Relaxed structures: ZnS

In ZnS, one Zn atom in 18 was replaced by Nb, Rh or Ir. All runs used one cell of 36 atoms, in which the atoms and the lattice relaxed.

Nb substituting for Zn in ZnS (P63mc), 1 in 18, spin-polarized, relaxed in r2SCAN:
{"group": "R3m", "cell": {"a": 11.5, "c": 18.723}, "sites": [["Nb", "3a", 0, 0, 0.8798], ["S", "3a", 0, 0, 0.013], ["S", "3a", 0, 0, 0.3477], ["S", "3a", 0, 0, 0.6845], ["S", "9b", 0.214, 0.4281, 0.5123], ["S", "9b", 0.2211, 0.1106, 0.515], ["S", "9b", 0.2217, 0.1109, 0.1807], ["S", "18c", 0.0005, 0.335, 0.6807], ["Zn", "3a", 0, 0, 0.2225], ["Zn", "3a", 0, 0, 0.5578], ["Zn", "9b", 0.2198, 0.4396, 0.3875], ["Zn", "9b", 0.2214, 0.1107, 0.0555], ["Zn", "9b", 0.2215, 0.1108, 0.3899], ["Zn", "18c", 0.0017, 0.3372, 0.8895]]}

Nb substituting for Zn in ZnS (P63mc), 1 in 18, spin-polarized, relaxed in PBEsol:
{"group": "R3m", "cell": {"a": 11.422, "c": 18.604}, "sites": [["Nb", "3a", 0, 0, 0.879], ["S", "3a", 0, 0, 0.0109], ["S", "3a", 0, 0, 0.3477], ["S", "3a", 0, 0, 0.6845], ["S", "9b", 0.2148, 0.4297, 0.5127], ["S", "9b", 0.221, 0.1105, 0.515], ["S", "9b", 0.2216, 0.1108, 0.1804], ["S", "18c", 0.0004, 0.335, 0.6808], ["Zn", "3a", 0, 0, 0.2225], ["Zn", "3a", 0, 0, 0.558], ["Zn", "9b", 0.22, 0.4399, 0.3877], ["Zn", "9b", 0.2209, 0.1105, 0.0552], ["Zn", "9b", 0.2214, 0.1107, 0.39], ["Zn", "18c", 0.0021, 0.3312, 0.223]]}

Nb substituting for Zn in ZnS (P63mc), 1 in 18, spin-polarized, relaxed in r2SCAN+D3(BJ)-ATM:
{"group": "R3m", "cell": {"a": 11.456, "c": 18.647}, "sites": [["Nb", "3a", 0, 0, 0.8792], ["S", "3a", 0, 0, 0.0126], ["S", "3a", 0, 0, 0.3478], ["S", "3a", 0, 0, 0.6848], ["S", "9b", 0.2138, 0.4275, 0.5122], ["S", "9b", 0.2211, 0.1105, 0.5151], ["S", "9b", 0.2216, 0.1108, 0.1806], ["S", "18c", 0.0005, 0.3351, 0.6807], ["Zn", "3a", 0, 0, 0.2225], ["Zn", "3a", 0, 0, 0.558], ["Zn", "9b", 0.2197, 0.4394, 0.3875], ["Zn", "9b", 0.2211, 0.1106, 0.0554], ["Zn", "9b", 0.2215, 0.1108, 0.39], ["Zn", "18c", 0.0019, 0.3373, 0.8895]]}

Rh substituting for Zn in ZnS (P63mc), 1 in 18, spin-polarized, relaxed in r2SCAN:
{"group": "R3m", "cell": {"a": 11.431, "c": 18.763}, "sites": [["Rh", "3a", 0, 0, 0.8886], ["S", "3a", 0, 0, 0.016], ["S", "3a", 0, 0, 0.3471], ["S", "3a", 0, 0, 0.6806], ["S", "9b", 0.2201, 0.4403, 0.5127], ["S", "9b", 0.222, 0.111, 0.5136], ["S", "9b", 0.2221, 0.4442, 0.8476], ["S", "18c", 0.0001, 0.3329, 0.0136], ["Zn", "3a", 0, 0, 0.2224], ["Zn", "3a", 0, 0, 0.5558], ["Zn", "9b", 0.2218, 0.4436, 0.3883], ["Zn", "9b", 0.2221, 0.4441, 0.723], ["Zn", "9b", 0.2222, 0.4444, 0.0556], ["Zn", "18c", 0.0006, 0.3334, 0.2224]]}

Rh substituting for Zn in ZnS (P63mc), 1 in 18, spin-polarized, relaxed in PBEsol:
{"group": "R3m", "cell": {"a": 11.349, "c": 18.639}, "sites": [["Rh", "3a", 0, 0, 0.8886], ["S", "3a", 0, 0, 0.0144], ["S", "3a", 0, 0, 0.3471], ["S", "3a", 0, 0, 0.6805], ["S", "9b", 0.2215, 0.443, 0.5132], ["S", "9b", 0.222, 0.111, 0.5136], ["S", "9b", 0.2221, 0.4442, 0.8474], ["S", "18c", 0.0004, 0.3337, 0.6803], ["Zn", "3a", 0, 0, 0.2225], ["Zn", "3a", 0, 0, 0.5559], ["Zn", "9b", 0.2219, 0.4439, 0.3886], ["Zn", "9b", 0.222, 0.111, 0.0561], ["Zn", "9b", 0.2222, 0.4443, 0.0556], ["Zn", "18c", 0, 0.3332, 0.5557]]}

Rh substituting for Zn in ZnS (P63mc), 1 in 18, spin-polarized, relaxed in r2SCAN+D3(BJ)-ATM:
{"group": "R3m", "cell": {"a": 11.388, "c": 18.7}, "sites": [["Rh", "3a", 0, 0, 0.8886], ["S", "3a", 0, 0, 0.016], ["S", "3a", 0, 0, 0.3471], ["S", "3a", 0, 0, 0.6805], ["S", "9b", 0.2201, 0.4402, 0.5127], ["S", "9b", 0.222, 0.111, 0.5136], ["S", "9b", 0.2221, 0.4442, 0.8476], ["S", "18c", 0.0001, 0.3329, 0.0136], ["Zn", "3a", 0, 0, 0.2224], ["Zn", "3a", 0, 0, 0.5558], ["Zn", "9b", 0.2218, 0.4436, 0.3883], ["Zn", "9b", 0.222, 0.4441, 0.723], ["Zn", "9b", 0.2222, 0.4444, 0.0556], ["Zn", "18c", 0.0005, 0.3334, 0.2224]]}

Rh substituting for Zn in ZnS (P63mc), 1 in 18, spin-polarized, relaxed in HISS:
{"group": "R3m", "cell": {"a": 11.448, "c": 18.766}, "sites": [["Rh", "3a", 0, 0, 0.8885], ["S", "3a", 0, 0, 0.0171], ["S", "3a", 0, 0, 0.3472], ["S", "3a", 0, 0, 0.6807], ["S", "9b", 0.2193, 0.4385, 0.5124], ["S", "9b", 0.222, 0.111, 0.5137], ["S", "9b", 0.2221, 0.4441, 0.8478], ["S", "18c", 0.0001, 0.3329, 0.0136], ["Zn", "3a", 0, 0, 0.2223], ["Zn", "3a", 0, 0, 0.5557], ["Zn", "9b", 0.2217, 0.4434, 0.3879], ["Zn", "9b", 0.2218, 0.4437, 0.7231], ["Zn", "9b", 0.2222, 0.4444, 0.0555], ["Zn", "18c", 0.001, 0.3334, 0.2223]]}

Rh substituting for Zn in ZnS (P63mc), 1 in 18, spin-polarized, relaxed in HSE06:
{"group": "R3m", "cell": {"a": 11.516, "c": 18.866}, "sites": [["Rh", "3a", 0, 0, 0.8885], ["S", "3a", 0, 0, 0.0159], ["S", "3a", 0, 0, 0.3472], ["S", "3a", 0, 0, 0.6806], ["S", "9b", 0.2203, 0.4406, 0.5129], ["S", "9b", 0.222, 0.111, 0.5138], ["S", "9b", 0.2221, 0.4442, 0.8476], ["S", "18c", 0.0001, 0.333, 0.0137], ["Zn", "3a", 0, 0, 0.2223], ["Zn", "3a", 0, 0, 0.5557], ["Zn", "9b", 0.2219, 0.4437, 0.3882], ["Zn", "9b", 0.222, 0.444, 0.7228], ["Zn", "9b", 0.2222, 0.4444, 0.0555], ["Zn", "18c", 0.0006, 0.3334, 0.2223]]}

Ir substituting for Zn in ZnS (P63mc), 1 in 18, spin-polarized, relaxed in r2SCAN:
{"group": "R3m", "cell": {"a": 11.425, "c": 18.766}, "sites": [["Ir", "3a", 0, 0, 0.889], ["S", "3a", 0, 0, 0.0152], ["S", "3a", 0, 0, 0.3471], ["S", "3a", 0, 0, 0.6804], ["S", "9b", 0.2211, 0.4423, 0.5131], ["S", "9b", 0.222, 0.111, 0.5136], ["S", "9b", 0.2221, 0.4442, 0.8475], ["S", "18c", 0, 0.3329, 0.0136], ["Zn", "3a", 0, 0, 0.2225], ["Zn", "3a", 0, 0, 0.5558], ["Zn", "9b", 0.2219, 0.4439, 0.3883], ["Zn", "9b", 0.222, 0.4441, 0.723], ["Zn", "9b", 0.2222, 0.4443, 0.0555], ["Zn", "18c", 0.0004, 0.3334, 0.2224]]}

Ir substituting for Zn in ZnS (P63mc), 1 in 18, spin-polarized, relaxed in PBEsol:
{"group": "R3m", "cell": {"a": 11.345, "c": 18.644}, "sites": [["Ir", "3a", 0, 0, 0.889], ["S", "3a", 0, 0, 0.014], ["S", "3a", 0, 0, 0.3471], ["S", "3a", 0, 0, 0.6805], ["S", "9b", 0.222, 0.111, 0.5135], ["S", "9b", 0.2221, 0.4442, 0.8474], ["S", "9b", 0.2222, 0.4444, 0.5134], ["S", "18c", 0.0005, 0.3338, 0.6803], ["Zn", "3a", 0, 0, 0.2225], ["Zn", "3a", 0, 0, 0.5559], ["Zn", "9b", 0.222, 0.4439, 0.3885], ["Zn", "9b", 0.2221, 0.4443, 0.0556], ["Zn", "9b", 0.2222, 0.1111, 0.0562], ["Zn", "18c", 0.0001, 0.3333, 0.5557]]}

Ir substituting for Zn in ZnS (P63mc), 1 in 18, spin-polarized, relaxed in r2SCAN+D3(BJ)-ATM:
{"group": "R3m", "cell": {"a": 11.381, "c": 18.699}, "sites": [["Ir", "3a", 0, 0, 0.889], ["S", "3a", 0, 0, 0.0153], ["S", "3a", 0, 0, 0.3471], ["S", "3a", 0, 0, 0.6804], ["S", "9b", 0.2211, 0.4421, 0.513], ["S", "9b", 0.222, 0.111, 0.5135], ["S", "9b", 0.2221, 0.4442, 0.8475], ["S", "18c", 0, 0.3329, 0.0136], ["Zn", "3a", 0, 0, 0.2225], ["Zn", "3a", 0, 0, 0.5558], ["Zn", "9b", 0.2219, 0.4439, 0.3883], ["Zn", "9b", 0.222, 0.4441, 0.723], ["Zn", "9b", 0.2222, 0.4443, 0.0556], ["Zn", "18c", 0.0004, 0.3334, 0.2224]]}

Ir substituting for Zn in ZnS (P63mc), 1 in 18, spin-polarized, relaxed in HISS:
{"group": "R3m", "cell": {"a": 11.439, "c": 18.763}, "sites": [["Ir", "3a", 0, 0, 0.8888], ["S", "3a", 0, 0, 0.0161], ["S", "3a", 0, 0, 0.3472], ["S", "3a", 0, 0, 0.6805], ["S", "9b", 0.2204, 0.4408, 0.5129], ["S", "9b", 0.222, 0.111, 0.5136], ["S", "9b", 0.2221, 0.4442, 0.8476], ["S", "18c", 0.0001, 0.333, 0.0136], ["Zn", "3a", 0, 0, 0.2224], ["Zn", "3a", 0, 0, 0.5557], ["Zn", "9b", 0.2219, 0.4437, 0.3881], ["Zn", "9b", 0.2219, 0.4438, 0.723], ["Zn", "9b", 0.2222, 0.4444, 0.0555], ["Zn", "18c", 0.0006, 0.3333, 0.2224]]}

Ir substituting for Zn in ZnS (P63mc), 1 in 18, spin-polarized, relaxed in HSE06:
{"group": "R3m", "cell": {"a": 11.508, "c": 18.864}, "sites": [["Ir", "3a", 0, 0, 0.889], ["S", "3a", 0, 0, 0.0152], ["S", "3a", 0, 0, 0.3472], ["S", "3a", 0, 0, 0.6805], ["S", "9b", 0.2214, 0.4429, 0.5132], ["S", "9b", 0.2221, 0.111, 0.5137], ["S", "9b", 0.2221, 0.4443, 0.8475], ["S", "18c", 0, 0.333, 0.0137], ["Zn", "3a", 0, 0, 0.2224], ["Zn", "3a", 0, 0, 0.5556], ["Zn", "9b", 0.222, 0.444, 0.7228], ["Zn", "9b", 0.222, 0.444, 0.3882], ["Zn", "9b", 0.2222, 0.4443, 0.0555], ["Zn", "18c", 0, 0.3336, 0.889]]}
